Tetragonal IrCoAgAl from first principles

IrCoAgAl was modelled from IrCoPtAl (P4mm; itself made from PtAl by substitution) by replacing Pt by Ag.

How was it computed?
PBE: plane-wave DFT (VASP), gave the structure
MACE-MPA-0: machine-learned potential, relaxed for itself

Computing times, on virtual CPUs of a shared server
Method | k-points | One run
PBE (VASP) | 12×12×5 | 1.8 min on 1 CPU
r2SCAN (VASP) | 12×12×5 | 5.6 min on 2 CPUs
MACE-MPA-0 | n/a | under 1 s on 1 CPU
One run is the wall time to compute the 4-atom cell from scratch, at fixed geometry with those k-points, plus any analysis of its bands, orbitals and charges, which differs between methods.

The plasma energy is the unscreened one, from the bands' slopes on the Fermi surface, which was sampled on a fine grid of its own, and not on the k-mesh. It is not the plasmon's energy, which is shifted by transitions between bands. Among metals that have been measured, Drude fits to optical data mostly come within 10% of such values for simple and noble metals. They are up to about 40% lower for transition metals and their compounds, and lower still for strongly correlated ones. The mean over directions is a root mean square. Spin-orbit coupling can matter with Ir: in tests on metals with 5d elements, it lowered the plasma energy by 5% typically and 17% at most. Bulk IrCoAgAl was computed with parallel spins. At its relaxed geometry under PBE, one antiparallel start ends within 15 meV per magnetic atom, so the true order is left open.

Where are the atoms?
The crystal is tetragonal (P4mm). Its primitive cell in POSCAR format:
IrCoAgAl
1.0
2.8715 0 0
0 2.8715 0
0 0 7.0015
Al Co Ir Ag
1 1 1 1
Direct
0 0 0.5241
0 0 0.9794
0.5 0.5 0.7506
0.5 0.5 0.2459

What is known of its stability?
At 0 K, MACE-MPA-0 finds it unstable, with imaginary vibration in a supercell of 16 atoms (down to 48i cm⁻¹).

What does the calculation predict?
Property | PBE | MACE-MPA-0
Formation energy (eV/atom) | −0.136 | −0.115
Spin moment per atom (μB) | 0.55 | n/a
Volume per atom (Å³) | 14.43 | 14.33
Drude plasma energy (mean over directions), in eV | 4.49 | n/a

It has no band gap in PBE, and the states at the Fermi level are mainly Co d and Ir d.